Relaxed structures: Mg3Hg3Se4Te2

Hydrostatic pressure was applied to Mg3Hg3Se4Te2. The atoms and the lattice relaxed at each pressure.

Mg3Hg3Se4Te2 (P3m1), relaxed in r2SCAN (VASP):
{"group": "P3m1", "cell": {"a": 4.406, "c": 21.45}, "sites": [["Hg", "1a", 0, 0, 0.9859], ["Hg", "1b", "1/3", "2/3", 0.1721], ["Hg", "1b", "1/3", "2/3", 0.6688], ["Mg", "1a", 0, 0, 0.5119], ["Mg", "1c", "2/3", "1/3", 0.333], ["Mg", "1c", "2/3", "1/3", 0.8298], ["Se", "1a", 0, 0, 0.8612], ["Se", "1b", "1/3", "2/3", 0.5434], ["Se", "1c", "2/3", "1/3", 0.2129], ["Se", "1c", "2/3", "1/3", 0.71], ["Te", "1a", 0, 0, 0.3812], ["Te", "1b", "1/3", "2/3", 0.0397]]}

Mg3Hg3Se4Te2 (P3m1), relaxed in SG4 (VASP):
{"group": "P3m1", "cell": {"a": 4.385, "c": 21.28}, "sites": [["Hg", "1a", 0, 0, 0.986], ["Hg", "1b", "1/3", "2/3", 0.172], ["Hg", "1b", "1/3", "2/3", 0.6695], ["Mg", "1a", 0, 0, 0.5126], ["Mg", "1c", "2/3", "1/3", 0.3322], ["Mg", "1c", "2/3", "1/3", 0.8302], ["Se", "1a", 0, 0, 0.8616], ["Se", "1b", "1/3", "2/3", 0.544], ["Se", "1c", "2/3", "1/3", 0.2113], ["Se", "1c", "2/3", "1/3", 0.7096], ["Te", "1a", 0, 0, 0.3814], ["Te", "1b", "1/3", "2/3", 0.0395]]}

Mg3Hg3Se4Te2 (P3m1), relaxed in r2SCAN0 (VASP):
{"group": "P3m1", "cell": {"a": 4.375, "c": 21.335}, "sites": [["Hg", "1a", 0, 0, 0.9868], ["Hg", "1b", "1/3", "2/3", 0.1705], ["Hg", "1b", "1/3", "2/3", 0.6691], ["Mg", "1a", 0, 0, 0.5117], ["Mg", "1c", "2/3", "1/3", 0.3321], ["Mg", "1c", "2/3", "1/3", 0.8306], ["Se", "1a", 0, 0, 0.8623], ["Se", "1b", "1/3", "2/3", 0.5443], ["Se", "1c", "2/3", "1/3", 0.2121], ["Se", "1c", "2/3", "1/3", 0.7103], ["Te", "1a", 0, 0, 0.3811], ["Te", "1b", "1/3", "2/3", 0.0392]]}

Mg3Hg3Se4Te2 (P3m1), relaxed in WC (SIESTA):
{"group": "P3m1", "cell": {"a": 4.426, "c": 21.209}, "sites": [["Hg", "1a", 0, 0, 0.9863], ["Hg", "1b", "1/3", "2/3", 0.1733], ["Hg", "1b", "1/3", "2/3", 0.6708], ["Mg", "1a", 0, 0, 0.5135], ["Mg", "1c", "2/3", "1/3", 0.332], ["Mg", "1c", "2/3", "1/3", 0.8304], ["Se", "1a", 0, 0, 0.8609], ["Se", "1b", "1/3", "2/3", 0.5443], ["Se", "1c", "2/3", "1/3", 0.2098], ["Se", "1c", "2/3", "1/3", 0.7088], ["Te", "1a", 0, 0, 0.3808], ["Te", "1b", "1/3", "2/3", 0.0391]]}

Mg3Hg3Se4Te2 (P3m1), at 1 GPa, relaxed in r2SCAN (VASP):
{"group": "P3m1", "cell": {"a": 4.376, "c": 21.292}, "sites": [["Hg", "1a", 0, 0, 0.9856], ["Hg", "1b", "1/3", "2/3", 0.1719], ["Hg", "1b", "1/3", "2/3", 0.6688], ["Mg", "1a", 0, 0, 0.5122], ["Mg", "1c", "2/3", "1/3", 0.3332], ["Mg", "1c", "2/3", "1/3", 0.8301], ["Se", "1a", 0, 0, 0.8607], ["Se", "1b", "1/3", "2/3", 0.5432], ["Se", "1c", "2/3", "1/3", 0.2131], ["Se", "1c", "2/3", "1/3", 0.7101], ["Te", "1a", 0, 0, 0.3815], ["Te", "1b", "1/3", "2/3", 0.0397]]}

Mg3Hg3Se4Te2 (P3m1), at 1 GPa, relaxed in PBEsol (VASP):
{"group": "P3m1", "cell": {"a": 4.36, "c": 21.133}, "sites": [["Hg", "1a", 0, 0, 0.9858], ["Hg", "1b", "1/3", "2/3", 0.1721], ["Hg", "1b", "1/3", "2/3", 0.6694], ["Mg", "1a", 0, 0, 0.5129], ["Mg", "1c", "2/3", "1/3", 0.3326], ["Mg", "1c", "2/3", "1/3", 0.8304], ["Se", "1a", 0, 0, 0.8611], ["Se", "1b", "1/3", "2/3", 0.5437], ["Se", "1c", "2/3", "1/3", 0.2114], ["Se", "1c", "2/3", "1/3", 0.7096], ["Te", "1a", 0, 0, 0.3816], ["Te", "1b", "1/3", "2/3", 0.0395]]}

Mg3Hg3Se4Te2 (P3m1), at 1 GPa, relaxed in SG4 (VASP):
{"group": "P3m1", "cell": {"a": 4.355, "c": 21.107}, "sites": [["Hg", "1a", 0, 0, 0.9856], ["Hg", "1b", "1/3", "2/3", 0.1722], ["Hg", "1b", "1/3", "2/3", 0.6695], ["Mg", "1a", 0, 0, 0.513], ["Mg", "1c", "2/3", "1/3", 0.3325], ["Mg", "1c", "2/3", "1/3", 0.8304], ["Se", "1a", 0, 0, 0.8609], ["Se", "1b", "1/3", "2/3", 0.5437], ["Se", "1c", "2/3", "1/3", 0.2114], ["Se", "1c", "2/3", "1/3", 0.7096], ["Te", "1a", 0, 0, 0.3817], ["Te", "1b", "1/3", "2/3", 0.0395]]}

Mg3Hg3Se4Te2 (P3m1), at 1 GPa, relaxed in HSE06 (VASP):
{"group": "P3m1", "cell": {"a": 4.373, "c": 21.275}, "sites": [["Hg", "1a", 0, 0, 0.9865], ["Hg", "1b", "1/3", "2/3", 0.171], ["Hg", "1b", "1/3", "2/3", 0.6689], ["Mg", "1a", 0, 0, 0.5118], ["Mg", "1c", "2/3", "1/3", 0.3327], ["Mg", "1c", "2/3", "1/3", 0.8305], ["Se", "1a", 0, 0, 0.8617], ["Se", "1b", "1/3", "2/3", 0.5437], ["Se", "1c", "2/3", "1/3", 0.2125], ["Se", "1c", "2/3", "1/3", 0.71], ["Te", "1a", 0, 0, 0.3814], ["Te", "1b", "1/3", "2/3", 0.0393]]}

Mg3Hg3Se4Te2 (P3m1), at 1 GPa, relaxed in r2SCAN0 (VASP):
{"group": "P3m1", "cell": {"a": 4.346, "c": 21.191}, "sites": [["Hg", "1a", 0, 0, 0.9863], ["Hg", "1b", "1/3", "2/3", 0.1708], ["Hg", "1b", "1/3", "2/3", 0.669], ["Mg", "1a", 0, 0, 0.5119], ["Mg", "1c", "2/3", "1/3", 0.3324], ["Mg", "1c", "2/3", "1/3", 0.8305], ["Se", "1a", 0, 0, 0.8618], ["Se", "1b", "1/3", "2/3", 0.544], ["Se", "1c", "2/3", "1/3", 0.2123], ["Se", "1c", "2/3", "1/3", 0.7102], ["Te", "1a", 0, 0, 0.3814], ["Te", "1b", "1/3", "2/3", 0.0394]]}

Mg3Hg3Se4Te2 (P3m1), at 1 GPa, relaxed in WC (SIESTA):
{"group": "P3m1", "cell": {"a": 4.4, "c": 21.02}, "sites": [["Hg", "1a", 0, 0, 0.9857], ["Hg", "1b", "1/3", "2/3", 0.1736], ["Hg", "1b", "1/3", "2/3", 0.6708], ["Mg", "1a", 0, 0, 0.514], ["Mg", "1c", "2/3", "1/3", 0.3325], ["Mg", "1c", "2/3", "1/3", 0.8307], ["Se", "1a", 0, 0, 0.8599], ["Se", "1b", "1/3", "2/3", 0.5437], ["Se", "1c", "2/3", "1/3", 0.2101], ["Se", "1c", "2/3", "1/3", 0.7087], ["Te", "1a", 0, 0, 0.3811], ["Te", "1b", "1/3", "2/3", 0.0391]]}

Mg3Hg3Se4Te2 (P3m1), at 2 GPa, relaxed in r2SCAN (VASP):
{"group": "P3m1", "cell": {"a": 4.349, "c": 21.144}, "sites": [["Hg", "1a", 0, 0, 0.9852], ["Hg", "1b", "1/3", "2/3", 0.1718], ["Hg", "1b", "1/3", "2/3", 0.6687], ["Mg", "1a", 0, 0, 0.5125], ["Mg", "1c", "2/3", "1/3", 0.3334], ["Mg", "1c", "2/3", "1/3", 0.8303], ["Se", "1a", 0, 0, 0.8602], ["Se", "1b", "1/3", "2/3", 0.543], ["Se", "1c", "2/3", "1/3", 0.2133], ["Se", "1c", "2/3", "1/3", 0.7101], ["Te", "1a", 0, 0, 0.3818], ["Te", "1b", "1/3", "2/3", 0.0397]]}

Mg3Hg3Se4Te2 (P3m1), at 2 GPa, relaxed in PBEsol (VASP):
{"group": "P3m1", "cell": {"a": 4.334, "c": 20.974}, "sites": [["Hg", "1a", 0, 0, 0.9854], ["Hg", "1b", "1/3", "2/3", 0.1723], ["Hg", "1b", "1/3", "2/3", 0.6694], ["Mg", "1a", 0, 0, 0.5132], ["Mg", "1c", "2/3", "1/3", 0.3328], ["Mg", "1c", "2/3", "1/3", 0.8306], ["Se", "1a", 0, 0, 0.8604], ["Se", "1b", "1/3", "2/3", 0.5434], ["Se", "1c", "2/3", "1/3", 0.2116], ["Se", "1c", "2/3", "1/3", 0.7096], ["Te", "1a", 0, 0, 0.3819], ["Te", "1b", "1/3", "2/3", 0.0395]]}

Mg3Hg3Se4Te2 (P3m1), at 2 GPa, relaxed in SG4 (VASP):
{"group": "P3m1", "cell": {"a": 4.329, "c": 20.943}, "sites": [["Hg", "1a", 0, 0, 0.9851], ["Hg", "1b", "1/3", "2/3", 0.1725], ["Hg", "1b", "1/3", "2/3", 0.6694], ["Mg", "1a", 0, 0, 0.5134], ["Mg", "1c", "2/3", "1/3", 0.3328], ["Mg", "1c", "2/3", "1/3", 0.8306], ["Se", "1a", 0, 0, 0.8601], ["Se", "1b", "1/3", "2/3", 0.5433], ["Se", "1c", "2/3", "1/3", 0.2116], ["Se", "1c", "2/3", "1/3", 0.7096], ["Te", "1a", 0, 0, 0.382], ["Te", "1b", "1/3", "2/3", 0.0395]]}

Mg3Hg3Se4Te2 (P3m1), at 2 GPa, relaxed in HSE06 (VASP):
{"group": "P3m1", "cell": {"a": 4.346, "c": 21.131}, "sites": [["Hg", "1a", 0, 0, 0.986], ["Hg", "1b", "1/3", "2/3", 0.1712], ["Hg", "1b", "1/3", "2/3", 0.6688], ["Mg", "1a", 0, 0, 0.5121], ["Mg", "1c", "2/3", "1/3", 0.3329], ["Mg", "1c", "2/3", "1/3", 0.8306], ["Se", "1a", 0, 0, 0.8612], ["Se", "1b", "1/3", "2/3", 0.5435], ["Se", "1c", "2/3", "1/3", 0.2127], ["Se", "1c", "2/3", "1/3", 0.71], ["Te", "1a", 0, 0, 0.3817], ["Te", "1b", "1/3", "2/3", 0.0394]]}

Mg3Hg3Se4Te2 (P3m1), at 2 GPa, relaxed in r2SCAN0 (VASP):
{"group": "P3m1", "cell": {"a": 4.321, "c": 21.059}, "sites": [["Hg", "1a", 0, 0, 0.9859], ["Hg", "1b", "1/3", "2/3", 0.171], ["Hg", "1b", "1/3", "2/3", 0.669], ["Mg", "1a", 0, 0, 0.5122], ["Mg", "1c", "2/3", "1/3", 0.3326], ["Mg", "1c", "2/3", "1/3", 0.8306], ["Se", "1a", 0, 0, 0.8613], ["Se", "1b", "1/3", "2/3", 0.5438], ["Se", "1c", "2/3", "1/3", 0.2125], ["Se", "1c", "2/3", "1/3", 0.7102], ["Te", "1a", 0, 0, 0.3817], ["Te", "1b", "1/3", "2/3", 0.0394]]}

Mg3Hg3Se4Te2 (P3m1), at 2 GPa, relaxed in WC (SIESTA):
{"group": "P3m1", "cell": {"a": 4.376, "c": 20.834}, "sites": [["Hg", "1a", 0, 0, 0.9853], ["Hg", "1b", "1/3", "2/3", 0.1741], ["Hg", "1b", "1/3", "2/3", 0.6707], ["Mg", "1a", 0, 0, 0.5146], ["Mg", "1c", "2/3", "1/3", 0.3329], ["Mg", "1c", "2/3", "1/3", 0.831], ["Se", "1a", 0, 0, 0.8589], ["Se", "1b", "1/3", "2/3", 0.5431], ["Se", "1c", "2/3", "1/3", 0.2103], ["Se", "1c", "2/3", "1/3", 0.7086], ["Te", "1a", 0, 0, 0.3814], ["Te", "1b", "1/3", "2/3", 0.039]]}

Mg3Hg3Se4Te2 (P3m1), at 3 GPa, relaxed in r2SCAN (VASP):
{"group": "P3m1", "cell": {"a": 4.324, "c": 21.005}, "sites": [["Hg", "1a", 0, 0, 0.9848], ["Hg", "1b", "1/3", "2/3", 0.1718], ["Hg", "1b", "1/3", "2/3", 0.6686], ["Mg", "1a", 0, 0, 0.5127], ["Mg", "1c", "2/3", "1/3", 0.3336], ["Mg", "1c", "2/3", "1/3", 0.8306], ["Se", "1a", 0, 0, 0.8597], ["Se", "1b", "1/3", "2/3", 0.5427], ["Se", "1c", "2/3", "1/3", 0.2135], ["Se", "1c", "2/3", "1/3", 0.7102], ["Te", "1a", 0, 0, 0.3821], ["Te", "1b", "1/3", "2/3", 0.0397]]}

Mg3Hg3Se4Te2 (P3m1), at 3 GPa, relaxed in PBEsol (VASP):
{"group": "P3m1", "cell": {"a": 4.31, "c": 20.82}, "sites": [["Hg", "1a", 0, 0, 0.9849], ["Hg", "1b", "1/3", "2/3", 0.1724], ["Hg", "1b", "1/3", "2/3", 0.6693], ["Mg", "1a", 0, 0, 0.5137], ["Mg", "1c", "2/3", "1/3", 0.3331], ["Mg", "1c", "2/3", "1/3", 0.8307], ["Se", "1a", 0, 0, 0.8597], ["Se", "1b", "1/3", "2/3", 0.543], ["Se", "1c", "2/3", "1/3", 0.2118], ["Se", "1c", "2/3", "1/3", 0.7096], ["Te", "1a", 0, 0, 0.3822], ["Te", "1b", "1/3", "2/3", 0.0395]]}

Mg3Hg3Se4Te2 (P3m1), at 3 GPa, relaxed in SG4 (VASP):
{"group": "P3m1", "cell": {"a": 4.306, "c": 20.784}, "sites": [["Hg", "1a", 0, 0, 0.9846], ["Hg", "1b", "1/3", "2/3", 0.1727], ["Hg", "1b", "1/3", "2/3", 0.6694], ["Mg", "1a", 0, 0, 0.5139], ["Mg", "1c", "2/3", "1/3", 0.3332], ["Mg", "1c", "2/3", "1/3", 0.8307], ["Se", "1a", 0, 0, 0.8593], ["Se", "1b", "1/3", "2/3", 0.543], ["Se", "1c", "2/3", "1/3", 0.2118], ["Se", "1c", "2/3", "1/3", 0.7095], ["Te", "1a", 0, 0, 0.3824], ["Te", "1b", "1/3", "2/3", 0.0395]]}

Mg3Hg3Se4Te2 (P3m1), at 3 GPa, relaxed in HSE06 (VASP):
{"group": "P3m1", "cell": {"a": 4.322, "c": 20.994}, "sites": [["Hg", "1a", 0, 0, 0.9855], ["Hg", "1b", "1/3", "2/3", 0.1714], ["Hg", "1b", "1/3", "2/3", 0.6688], ["Mg", "1a", 0, 0, 0.5124], ["Mg", "1c", "2/3", "1/3", 0.3332], ["Mg", "1c", "2/3", "1/3", 0.8307], ["Se", "1a", 0, 0, 0.8606], ["Se", "1b", "1/3", "2/3", 0.5432], ["Se", "1c", "2/3", "1/3", 0.2129], ["Se", "1c", "2/3", "1/3", 0.71], ["Te", "1a", 0, 0, 0.3819], ["Te", "1b", "1/3", "2/3", 0.0394]]}

Mg3Hg3Se4Te2 (P3m1), at 3 GPa, relaxed in r2SCAN0 (VASP):
{"group": "P3m1", "cell": {"a": 4.297, "c": 20.933}, "sites": [["Hg", "1a", 0, 0, 0.9855], ["Hg", "1b", "1/3", "2/3", 0.1711], ["Hg", "1b", "1/3", "2/3", 0.6689], ["Mg", "1a", 0, 0, 0.5124], ["Mg", "1c", "2/3", "1/3", 0.3328], ["Mg", "1c", "2/3", "1/3", 0.8307], ["Se", "1a", 0, 0, 0.8607], ["Se", "1b", "1/3", "2/3", 0.5436], ["Se", "1c", "2/3", "1/3", 0.2127], ["Se", "1c", "2/3", "1/3", 0.7103], ["Te", "1a", 0, 0, 0.3819], ["Te", "1b", "1/3", "2/3", 0.0394]]}

Mg3Hg3Se4Te2 (P3m1), at 3 GPa, relaxed in WC (SIESTA):
{"group": "P3m1", "cell": {"a": 4.356, "c": 20.65}, "sites": [["Hg", "1a", 0, 0, 0.9846], ["Hg", "1b", "1/3", "2/3", 0.1745], ["Hg", "1b", "1/3", "2/3", 0.6708], ["Mg", "1a", 0, 0, 0.5152], ["Mg", "1c", "2/3", "1/3", 0.3334], ["Mg", "1c", "2/3", "1/3", 0.8314], ["Se", "1a", 0, 0, 0.8578], ["Se", "1b", "1/3", "2/3", 0.5426], ["Se", "1c", "2/3", "1/3", 0.2104], ["Se", "1c", "2/3", "1/3", 0.7086], ["Te", "1a", 0, 0, 0.3817], ["Te", "1b", "1/3", "2/3", 0.0389]]}
